Relaxed structures: HfPtSi

In HfPtSi, a fraction x of the Hf atoms was replaced by Ta. Every composition used one cell of 12 atoms with 4 of these sites, and the atoms and the lattice relaxed.

HfPtSi (Pnma), relaxed in r2SCAN (our DFT code):
{"group": "Pnma", "cell": {"a": 6.564, "b": 3.887, "c": 7.525}, "sites": [["Hf", "4c", 0.0251, 0.25, 0.823], ["Pt", "4c", 0.1451, 0.25, 0.4344], ["Si", "4c", 0.2389, 0.75, 0.6224]]}

HfPtSi (Pnma), relaxed in vdW-DF3-opt1 (Quantum ESPRESSO):
{"group": "Pnma", "cell": {"a": 6.541, "b": 3.879, "c": 7.521}, "sites": [["Hf", "4c", 0.0259, 0.25, 0.8225], ["Pt", "4c", 0.1457, 0.25, 0.4348], ["Si", "4c", 0.24, 0.75, 0.6226]]}

HfPtSi (Pnma), relaxed in r2SCAN+SOC (our DFT code):
{"group": "Pnma", "cell": {"a": 6.557, "b": 3.884, "c": 7.514}, "sites": [["Hf", "4c", 0.0251, 0.25, 0.8231], ["Pt", "4c", 0.1451, 0.25, 0.4344], ["Si", "4c", 0.2389, 0.75, 0.6224]]}

HfPtSi (Pnma), relaxed in HSE06 (our DFT code):
{"group": "Pnma", "cell": {"a": 6.573, "b": 3.885, "c": 7.514}, "sites": [["Hf", "4c", 0.025, 0.25, 0.8226], ["Pt", "4c", 0.1443, 0.25, 0.4352], ["Si", "4c", 0.2397, 0.75, 0.6225]]}

Hf3TaPt4Si4 (Pm), relaxed in PBEsol (our DFT code):
{"group": "Pm", "cell": {"a": 6.482, "b": 3.853, "c": 7.465, "beta": 90.21}, "sites": [["Hf", "1a", 0.0258, 0, 0.8214], ["Hf", "1b", 0.4741, 0.5, 0.3273], ["Hf", "1b", 0.9715, 0.5, 0.1746], ["Pt", "1a", 0.1472, 0, 0.4354], ["Pt", "1a", 0.6475, 0, 0.0666], ["Pt", "1b", 0.3504, 0.5, 0.9364], ["Pt", "1b", 0.8577, 0.5, 0.5623], ["Si", "1a", 0.2623, 0, 0.1228], ["Si", "1a", 0.7596, 0, 0.382], ["Si", "1b", 0.2451, 0.5, 0.6262], ["Si", "1b", 0.7305, 0.5, 0.8709], ["Ta", "1a", 0.5283, 0, 0.6741]]}

Hf3TaPt4Si4 (Pm), relaxed in r2SCAN+SOC (our DFT code):
{"group": "Pm", "cell": {"a": 6.513, "b": 3.864, "c": 7.482, "beta": 90.2}, "sites": [["Hf", "1a", 0.025, 0, 0.8213], ["Hf", "1b", 0.4749, 0.5, 0.3281], ["Hf", "1b", 0.9719, 0.5, 0.174], ["Pt", "1a", 0.1474, 0, 0.4337], ["Pt", "1a", 0.6482, 0, 0.0685], ["Pt", "1b", 0.3499, 0.5, 0.9358], ["Pt", "1b", 0.8582, 0.5, 0.5629], ["Si", "1a", 0.263, 0, 0.122], ["Si", "1a", 0.7602, 0, 0.3832], ["Si", "1b", 0.2446, 0.5, 0.6261], ["Si", "1b", 0.7293, 0.5, 0.871], ["Ta", "1a", 0.5274, 0, 0.6734]]}

Hf3TaPt4Si4 (Pm), relaxed in HSE06 (our DFT code):
{"group": "Pm", "cell": {"a": 6.525, "b": 3.863, "c": 7.479, "beta": 90.28}, "sites": [["Hf", "1a", 0.025, 0, 0.8207], ["Hf", "1b", 0.4748, 0.5, 0.3277], ["Hf", "1b", 0.9718, 0.5, 0.1744], ["Pt", "1a", 0.147, 0, 0.4351], ["Pt", "1a", 0.6466, 0, 0.0673], ["Pt", "1b", 0.3508, 0.5, 0.9365], ["Pt", "1b", 0.8594, 0.5, 0.5618], ["Si", "1a", 0.2615, 0, 0.1221], ["Si", "1a", 0.7591, 0, 0.3832], ["Si", "1b", 0.2463, 0.5, 0.6267], ["Si", "1b", 0.73, 0.5, 0.8705], ["Ta", "1a", 0.5278, 0, 0.674]]}

HfTaPt2Si2 (Pmn21), relaxed in PBEsol (our DFT code):
{"group": "Pmn2_1", "cell": {"a": 3.836, "b": 6.449, "c": 7.422}, "sites": [["Hf", "2a", 0, 0.2745, 0.6743], ["Pt", "2a", 0, 0.4019, 0.0635], ["Pt", "2a", 0, 0.8946, 0.4359], ["Si", "2a", 0, 0.0186, 0.1242], ["Si", "2a", 0, 0.5061, 0.374], ["Ta", "2a", 0, 0.7805, 0.8281]]}

HfTaPt2Si2 (Pmn21), relaxed in vdW-DF3-opt1 (Quantum ESPRESSO):
{"group": "Pmn2_1", "cell": {"a": 3.848, "b": 6.47, "c": 7.443}, "sites": [["Hf", "2a", 0, 0.2742, 0.6747], ["Pt", "2a", 0, 0.4033, 0.0639], ["Pt", "2a", 0, 0.8949, 0.4352], ["Si", "2a", 0, 0.0186, 0.1237], ["Si", "2a", 0, 0.5054, 0.3744], ["Ta", "2a", 0, 0.7807, 0.8281]]}

HfTaPt2Si2 (Pmn21), relaxed in r2SCAN+SOC (our DFT code):
{"group": "Pmn2_1", "cell": {"a": 3.842, "b": 6.485, "c": 7.439}, "sites": [["Hf", "2a", 0, 0.2735, 0.6736], ["Pt", "2a", 0, 0.4026, 0.0646], ["Pt", "2a", 0, 0.8943, 0.4347], ["Si", "2a", 0, 0.02, 0.1237], ["Si", "2a", 0, 0.5066, 0.3744], ["Ta", "2a", 0, 0.7801, 0.829]]}

HfTaPt2Si2 (Pmn21), relaxed in HSE06 (our DFT code):
{"group": "Pmn2_1", "cell": {"a": 3.838, "b": 6.497, "c": 7.432}, "sites": [["Hf", "2a", 0, 0.2736, 0.6742], ["Pt", "2a", 0, 0.4022, 0.0632], ["Pt", "2a", 0, 0.8923, 0.4364], ["Si", "2a", 0, 0.0192, 0.1241], ["Si", "2a", 0, 0.504, 0.3737], ["Ta", "2a", 0, 0.781, 0.8284]]}

HfTaPt2Si2 (Pmn21), relaxed in LDA (SIESTA):
{"group": "Pmn2_1", "cell": {"a": 3.812, "b": 6.405, "c": 7.386}, "sites": [["Hf", "2a", 0, 0.2749, 0.6746], ["Pt", "2a", 0, 0.4017, 0.0633], ["Pt", "2a", 0, 0.8943, 0.4358], ["Si", "2a", 0, 0.0169, 0.1242], ["Si", "2a", 0, 0.5045, 0.3741], ["Ta", "2a", 0, 0.7809, 0.828]]}

HfTa3Pt4Si4 (Pm), relaxed in r2SCAN (our DFT code):
{"group": "Pm", "cell": {"a": 6.461, "b": 3.83, "c": 7.407, "beta": 90.23}, "sites": [["Hf", "1b", 0.9748, 0.5, 0.1706], ["Pt", "1a", 0.1484, 0, 0.4327], ["Pt", "1a", 0.6533, 0, 0.0671], ["Pt", "1b", 0.3521, 0.5, 0.9351], ["Pt", "1b", 0.8488, 0.5, 0.5637], ["Si", "1a", 0.2718, 0, 0.1229], ["Si", "1a", 0.7591, 0, 0.3783], ["Si", "1b", 0.2328, 0.5, 0.6277], ["Si", "1b", 0.7332, 0.5, 0.8697], ["Ta", "1a", 0.0293, 0, 0.8284], ["Ta", "1a", 0.525, 0, 0.6653], ["Ta", "1b", 0.4715, 0.5, 0.3384]]}

HfTa3Pt4Si4 (Pm), relaxed in PBEsol (our DFT code):
{"group": "Pm", "cell": {"a": 6.416, "b": 3.827, "c": 7.38, "beta": 90.24}, "sites": [["Hf", "1b", 0.9743, 0.5, 0.1718], ["Pt", "1a", 0.1486, 0, 0.4345], ["Pt", "1a", 0.6527, 0, 0.0657], ["Pt", "1b", 0.3514, 0.5, 0.9354], ["Pt", "1b", 0.8491, 0.5, 0.5632], ["Si", "1a", 0.2703, 0, 0.1235], ["Si", "1a", 0.7583, 0, 0.378], ["Si", "1b", 0.2347, 0.5, 0.627], ["Si", "1b", 0.7343, 0.5, 0.8701], ["Ta", "1a", 0.0291, 0, 0.8277], ["Ta", "1a", 0.5261, 0, 0.6673], ["Ta", "1b", 0.4712, 0.5, 0.3358]]}

HfTa3Pt4Si4 (Pm), relaxed in r2SCAN+SOC (our DFT code):
{"group": "Pm", "cell": {"a": 6.453, "b": 3.828, "c": 7.401, "beta": 90.22}, "sites": [["Hf", "1b", 0.9748, 0.5, 0.1705], ["Pt", "1a", 0.1486, 0, 0.4325], ["Pt", "1a", 0.6532, 0, 0.0676], ["Pt", "1b", 0.3518, 0.5, 0.9347], ["Pt", "1b", 0.849, 0.5, 0.564], ["Si", "1a", 0.2717, 0, 0.1228], ["Si", "1a", 0.7595, 0, 0.3784], ["Si", "1b", 0.2328, 0.5, 0.6273], ["Si", "1b", 0.733, 0.5, 0.87], ["Ta", "1a", 0.0288, 0, 0.8285], ["Ta", "1a", 0.5251, 0, 0.6655], ["Ta", "1b", 0.4717, 0.5, 0.3382]]}

HfTa3Pt4Si4 (Pm), relaxed in HSE06 (our DFT code):
{"group": "Pm", "cell": {"a": 6.467, "b": 3.822, "c": 7.387, "beta": 90.2}, "sites": [["Hf", "1b", 0.9748, 0.5, 0.1707], ["Pt", "1a", 0.1471, 0, 0.4341], ["Pt", "1a", 0.653, 0, 0.0656], ["Pt", "1b", 0.3537, 0.5, 0.9369], ["Pt", "1b", 0.849, 0.5, 0.5624], ["Si", "1a", 0.2713, 0, 0.1233], ["Si", "1a", 0.7574, 0, 0.3779], ["Si", "1b", 0.2332, 0.5, 0.6287], ["Si", "1b", 0.7346, 0.5, 0.869], ["Ta", "1a", 0.0307, 0, 0.8279], ["Ta", "1a", 0.5244, 0, 0.665], ["Ta", "1b", 0.4709, 0.5, 0.3386]]}

TaPtSi (Pnma), relaxed in vdW-DF3-opt1 (Quantum ESPRESSO):
{"group": "Pnma", "cell": {"a": 6.413, "b": 3.814, "c": 7.395}, "sites": [["Pt", "4c", 0.1532, 0.25, 0.4312], ["Si", "4c", 0.2304, 0.75, 0.6255], ["Ta", "4c", 0.0256, 0.25, 0.8369]]}

TaPtSi (Pnma), relaxed in r2SCAN+SOC (our DFT code):
{"group": "Pnma", "cell": {"a": 6.427, "b": 3.802, "c": 7.388}, "sites": [["Pt", "4c", 0.153, 0.25, 0.4306], ["Si", "4c", 0.2291, 0.75, 0.6255], ["Ta", "4c", 0.0252, 0.25, 0.8378]]}

TaPtSi (Pnma), relaxed in HSE06 (our DFT code):
{"group": "Pnma", "cell": {"a": 6.438, "b": 3.792, "c": 7.376}, "sites": [["Pt", "4c", 0.1524, 0.25, 0.4321], ["Si", "4c", 0.2296, 0.75, 0.6265], ["Ta", "4c", 0.0255, 0.25, 0.8383]]}
